Relaxed structures: Cd6SSe2Te3

One point defect at a time was put into Cd6SSe2Te3: Cd vacancy (site 1 of 3); S interstitial. The perfect cell has 24 atoms. Its lattice was held, and the atoms relaxed.

Cd6SSe2Te3 (P-4m2), relaxed in HSE06:
{"group": "P-4m2", "cell": {"a": 4.469, "c": 18.872}, "sites": [["Cd", "2g", 0, 0.5, 0.0905], ["Cd", "2g", 0, 0.5, 0.4291], ["Cd", "2g", 0, 0.5, 0.7516], ["S", "1c", 0.5, 0.5, 0.5], ["Se", "2f", 0.5, 0.5, 0.1694], ["Te", "1a", 0, 0, 0], ["Te", "2e", 0, 0, 0.3387]]}

Cd6SSe2Te3 (P-4m2), relaxed in PBEsol:
{"group": "P-4m2", "cell": {"a": 4.424, "c": 18.645}, "sites": [["Cd", "2g", 0, 0.5, 0.0907], ["Cd", "2g", 0, 0.5, 0.4295], ["Cd", "2g", 0, 0.5, 0.7516], ["S", "1c", 0.5, 0.5, 0.5], ["Se", "2f", 0.5, 0.5, 0.1695], ["Te", "1a", 0, 0, 0], ["Te", "2e", 0, 0, 0.3389]]}

A neutral Cd vacancy (site 1 of 3) in Cd6SSe2Te3 (P-4m2), 24-atom cell, relaxed in HSE06 (doubtful: the cell, or its vacuum, may be too small for this result):
23
Lattice="-4.469 4.469 0 -4.469 -4.469 0 4.469 0 18.8724" pbc="T T T"
Cd -2.235 0 2.935
Se -2.235 -2.443 3.134
Se -2.235 2.443 3.134
Cd -4.469 -2.235 4.651
Cd -4.469 2.235 4.651
Te -4.453 0 6.372
Te -0.016 0 6.372
Cd -6.704 0 8.048
Cd -2.235 0 8.087
S -2.235 -2.248 9.402
S -2.235 2.248 9.402
Cd 0 -2.235 10.728
Cd 0 2.235 10.728
Te -4.401 0 12.431
Te -0.068 0 12.431
Cd 2.235 0 13.992
Cd -2.235 0 14.254
Se -2.235 -2.343 15.6
Se -2.235 2.343 15.6
Cd 0 -2.235 17.095
Cd 0 2.235 17.095
Te -3.627 0 18.744
Te -0.842 0 18.744

A neutral Cd vacancy (site 1 of 3) in Cd6SSe2Te3 (P-4m2), 24-atom cell, relaxed in PBEsol (doubtful: the cell, or its vacuum, may be too small for this result):
23
Lattice="-4.4238 4.4238 0 -4.4238 -4.4238 0 4.4238 0 18.6452" pbc="T T T"
Cd -2.212 0 2.876
Se -2.212 -2.444 3.014
Se -2.212 2.444 3.014
Cd -4.424 -2.212 4.533
Cd -4.424 2.212 4.533
Te -4.405 0 6.25
Te -0.019 0 6.25
Cd -6.636 0 7.923
Cd -2.212 0 7.971
S -2.212 -2.228 9.274
S -2.212 2.228 9.274
Cd 0 -2.212 10.597
Cd 0 2.212 10.597
Te -4.347 0 12.296
Te -0.077 0 12.296
Cd 2.212 0 13.843
Cd -2.212 0 14.131
Se -2.212 -2.323 15.456
Se -2.212 2.323 15.456
Cd 0 -2.212 16.953
Cd 0 2.212 16.953
Te -3.613 0 18.604
Te -0.811 0 18.604

A neutral Cd vacancy (site 1 of 3) in Cd6SSe2Te3 (P-4m2), 24-atom cell, relaxed in r2SCAN (doubtful: the cell, or its vacuum, may be too small for this result):
23
Lattice="-4.4682 4.4682 0 -4.4682 -4.4682 0 4.4682 0 18.8091" pbc="T T T"
Cd -2.234 0 2.901
Se -2.234 -2.448 3.087
Se -2.234 2.448 3.087
Cd -4.468 -2.234 4.605
Cd -4.468 2.234 4.605
Te -4.45 0 6.332
Te -0.018 0 6.332
Cd -6.702 0 8.01
Cd -2.234 0 8.058
S -2.234 -2.25 9.364
S -2.234 2.25 9.364
Cd 0 -2.234 10.688
Cd 0 2.234 10.688
Te -4.391 0 12.395
Te -0.077 0 12.395
Cd 2.234 0 13.945
Cd -2.234 0 14.24
Se -2.234 -2.351 15.567
Se -2.234 2.351 15.567
Cd 0 -2.234 17.066
Cd 0 2.234 17.066
Te -3.641 0 18.726
Te -0.827 0 18.726

A neutral S interstitial in Cd6SSe2Te3 (P-4m2), 24-atom cell, relaxed in HSE06:
25
Lattice="-4.469 4.469 0 -4.469 -4.469 0 4.469 0 18.8724" pbc="T T T"
Te -4.36 -0.679 0.98
Cd -1.906 0.313 1.791
Cd -6.781 0.192 2.054
Se -2.24 -2.029 3.389
Se -2.291 2.327 3.448
Cd -4.483 -2.147 4.845
Cd -4.528 2.195 4.88
Te -0.002 0.037 6.455
Te -4.484 0.018 6.577
Cd -6.758 0.006 8.181
Cd -2.197 0.022 8.169
S -2.245 -2.222 9.446
S -2.238 2.247 9.462
Cd -0.011 -2.278 10.728
Cd 0.002 2.275 10.75
Te -0.049 -0.014 12.339
Te -4.455 0.004 12.447
Cd 2.159 -0.069 13.992
Cd -2.197 -0.048 14.111
Se -2.239 -2.338 15.469
Se -2.134 2.232 15.492
Cd 0.077 -2.36 16.803
Cd 0.116 2.31 17.053
S -0.576 -0.031 17.656
Te -4.28 0.036 18.823

A neutral S interstitial in Cd6SSe2Te3 (P-4m2), 24-atom cell, relaxed in PBEsol:
25
Lattice="-4.4238 4.4238 0 -4.4238 -4.4238 0 4.4238 0 18.6452" pbc="T T T"
Te -4.268 -0.722 0.982
Cd -1.848 0.377 1.701
Cd -6.659 0.206 2.058
Se -2.232 -1.955 3.319
Se -2.298 2.311 3.402
Cd -4.453 -2.125 4.755
Cd -4.516 2.167 4.822
Te -0.006 0.044 6.362
Te -4.448 0.008 6.497
Cd -6.701 0.003 8.085
Cd -2.174 0.026 8.07
S -2.228 -2.199 9.327
S -2.219 2.225 9.352
Cd -0.018 -2.26 10.595
Cd 0.002 2.257 10.622
Te -0.078 -0.016 12.191
Te -4.404 0.006 12.311
Cd 2.123 -0.092 13.804
Cd -2.183 -0.069 13.986
Se -2.219 -2.353 15.295
Se -2.082 2.207 15.32
Cd 0.089 -2.319 16.59
Cd 0.135 2.26 16.9
S -0.664 -0.04 17.453
Te -4.16 0.054 18.589

A neutral S interstitial in Cd6SSe2Te3 (P-4m2), 24-atom cell, relaxed in r2SCAN:
25
Lattice="-4.4682 4.4682 0 -4.4682 -4.4682 0 4.4682 0 18.8091" pbc="T T T"
Te -4.336 -0.671 0.967
Cd -1.884 0.338 1.78
Cd -6.759 0.196 2.056
Se -2.233 -2.013 3.373
Se -2.297 2.333 3.448
Cd -4.477 -2.142 4.819
Cd -4.534 2.189 4.873
Te -0.004 0.042 6.431
Te -4.484 0.013 6.566
Cd -6.764 0.005 8.161
Cd -2.191 0.024 8.153
S -2.245 -2.222 9.413
S -2.24 2.249 9.435
Cd -0.014 -2.285 10.689
Cd 0.003 2.284 10.707
Te -0.07 -0.011 12.287
Te -4.45 0.004 12.415
Cd 2.142 -0.076 13.925
Cd -2.195 -0.051 14.091
Se -2.243 -2.356 15.413
Se -2.138 2.241 15.441
Cd 0.071 -2.378 16.747
Cd 0.113 2.303 16.993
S -0.597 -0.036 17.575
Te -4.26 0.019 18.762
